Relaxed structures: ZrV2SSe5

Biaxial strain was applied to ZrV2SSe5 in the (0001) plane. Positive strain is tensile. The atoms and the rest of the lattice relaxed, so that the only stress is the imposed one.

ZrV2SSe5 (P3m1), -1.2% biaxial strain in the (0001) plane, spin-polarized, relaxed in PBE+D3(BJ) (GPAW):
{"group": "P3m1", "cell": {"a": 3.432, "c": 17.536}, "sites": [["S", "1b", "1/3", "2/3", 0.2394], ["Se", "1b", "1/3", "2/3", 0.5831], ["Se", "1b", "1/3", "2/3", 0.9118], ["Se", "1c", "2/3", "1/3", 0.0856], ["Se", "1c", "2/3", "1/3", 0.4274], ["Se", "1c", "2/3", "1/3", 0.7568], ["V", "1a", 0, 0, 0.6699], ["V", "1a", 0, 0, 0.9987], ["Zr", "1a", 0, 0, 0.3272]]}

ZrV2SSe5 (P3m1), -2.4% biaxial strain in the (0001) plane, spin-polarized, relaxed in PBE+D3(BJ) (GPAW):
{"group": "P3m1", "cell": {"a": 3.39, "c": 17.716}, "sites": [["S", "1b", "1/3", "2/3", 0.2387], ["Se", "1b", "1/3", "2/3", 0.5828], ["Se", "1b", "1/3", "2/3", 0.9122], ["Se", "1c", "2/3", "1/3", 0.0864], ["Se", "1c", "2/3", "1/3", 0.4273], ["Se", "1c", "2/3", "1/3", 0.7569], ["V", "1a", 0, 0, 0.6698], ["V", "1a", 0, 0, 0.9992], ["Zr", "1a", 0, 0, 0.3267]]}

ZrV2SSe5 (P3m1), -3.6% biaxial strain in the (0001) plane, spin-polarized, relaxed in PBE+D3(BJ) (GPAW):
{"group": "P3m1", "cell": {"a": 3.348, "c": 17.898}, "sites": [["S", "1b", "1/3", "2/3", 0.2378], ["Se", "1b", "1/3", "2/3", 0.5829], ["Se", "1b", "1/3", "2/3", 0.9127], ["Se", "1c", "2/3", "1/3", 0.0868], ["Se", "1c", "2/3", "1/3", 0.4272], ["Se", "1c", "2/3", "1/3", 0.757], ["V", "1a", 0, 0, 0.6699], ["V", "1a", 0, 0, 0.9997], ["Zr", "1a", 0, 0, 0.326]]}

ZrV2SSe5 (P3m1), -3.6% biaxial strain in the (0001) plane, other dimensions held, spin-polarized, relaxed in PBE+D3(BJ) (GPAW):
{"group": "P3m1", "cell": {"a": 3.348, "c": 17.399}, "sites": [["S", "1b", "1/3", "2/3", 0.236], ["Se", "1b", "1/3", "2/3", 0.581], ["Se", "1b", "1/3", "2/3", 0.9103], ["Se", "1c", "2/3", "1/3", 0.0883], ["Se", "1c", "2/3", "1/3", 0.4299], ["Se", "1c", "2/3", "1/3", 0.7589], ["V", "1a", 0, 0, 0.6699], ["V", "1a", 0, 0, 0.9992], ["Zr", "1a", 0, 0, 0.3266]]}
